Relaxed structures: Ti6PdAu

One point defect at a time was put into Ti6PdAu: Ti vacancy; Pd vacancy. The perfect cell has 32 atoms. Its lattice was held, and the atoms relaxed.

A neutral Ti vacancy in Ti6PdAu (Pm-3), 32-atom cell, relaxed in r2SCAN:
{"group": "Imm2", "cell": {"a": 10.126, "b": 10.126, "c": 10.126}, "sites": [["Au", "4c", 0.2461, 0, 0.2533], ["Au", "4c", 0.2486, 0.5, 0.2461], ["Pd", "4d", 0, 0.2461, 0.9963], ["Pd", "4d", 0, 0.2529, 0.5025], ["Ti", "2a", 0, 0, 0.1254], ["Ti", "2a", 0, 0, 0.4106], ["Ti", "2a", 0, 0, 0.8471], ["Ti", "2b", 0, 0.5, 0.1209], ["Ti", "2b", 0, 0.5, 0.3781], ["Ti", "2b", 0, 0.5, 0.6283], ["Ti", "2b", 0, 0.5, 0.8747], ["Ti", "8e", 0.1226, 0.2458, 0.2516], ["Ti", "8e", 0.127, 0.2529, 0.7478], ["Ti", "8e", 0.243, 0.1239, 0.9984], ["Ti", "8e", 0.2453, 0.3707, 0.0009]]}

A neutral Ti vacancy in Ti6PdAu (Pm-3), 32-atom cell, relaxed in PBEsol:
{"group": "Imm2", "cell": {"a": 10.038, "b": 10.038, "c": 10.038}, "sites": [["Au", "4c", 0.2464, 0, 0.2533], ["Au", "4c", 0.2483, 0.5, 0.246], ["Pd", "4d", 0, 0.2465, 0.9965], ["Pd", "4d", 0, 0.2533, 0.5024], ["Ti", "2a", 0, 0, 0.1255], ["Ti", "2a", 0, 0, 0.4109], ["Ti", "2a", 0, 0, 0.8475], ["Ti", "2b", 0, 0.5, 0.121], ["Ti", "2b", 0, 0.5, 0.3776], ["Ti", "2b", 0, 0.5, 0.628], ["Ti", "2b", 0, 0.5, 0.875], ["Ti", "8e", 0.1227, 0.2458, 0.2512], ["Ti", "8e", 0.1267, 0.2524, 0.7481], ["Ti", "8e", 0.2434, 0.1241, 0.9985], ["Ti", "8e", 0.246, 0.3709, 0.0007]]}

A neutral Pd vacancy in Ti6PdAu (Pm-3), 32-atom cell, relaxed in r2SCAN:
{"group": "Im-3", "cell": {"a": 10.126}, "sites": [["Au", "8c", 0.25, 0.25, 0.25], ["Pd", "6b", 0, 0, 0.5], ["Ti", "24g", 0, 0.2515, 0.3738], ["Ti", "24g", 0, 0.2553, 0.1243]]}

A neutral Pd vacancy in Ti6PdAu (Pm-3), 32-atom cell, relaxed in PBEsol:
{"group": "Im-3", "cell": {"a": 10.038}, "sites": [["Au", "8c", 0.25, 0.25, 0.25], ["Pd", "6b", 0, 0, 0.5], ["Ti", "24g", 0, 0.2514, 0.3743], ["Ti", "24g", 0, 0.2545, 0.1242]]}
